Relaxed structures: ZrMoSi4C6

In ZrMoSi4C6, every Mo atom was replaced by Cr, Nb or Ru. Each began in the structure of ZrMoSi4C6, and the atoms and the lattice relaxed within its symmetry.

ZrMoSi4C6 (Pmm2), relaxed in PBEsol (VASP):
{"group": "Pmm2", "cell": {"a": 3.152, "b": 3.174, "c": 13.924}, "sites": [["C", "1a", 0, 0, 0.3498], ["C", "1a", 0, 0, 0.6774], ["C", "1a", 0, 0, 0.9842], ["C", "1d", 0.5, 0.5, 0.1371], ["C", "1d", 0.5, 0.5, 0.5238], ["C", "1d", 0.5, 0.5, 0.8309], ["Mo", "1b", 0, 0.5, 0.4311], ["Si", "1b", 0, 0.5, 0.0626], ["Si", "1b", 0, 0.5, 0.7546], ["Si", "1c", 0.5, 0, 0.5995], ["Si", "1c", 0.5, 0, 0.9079], ["Zr", "1c", 0.5, 0, 0.2411]]}
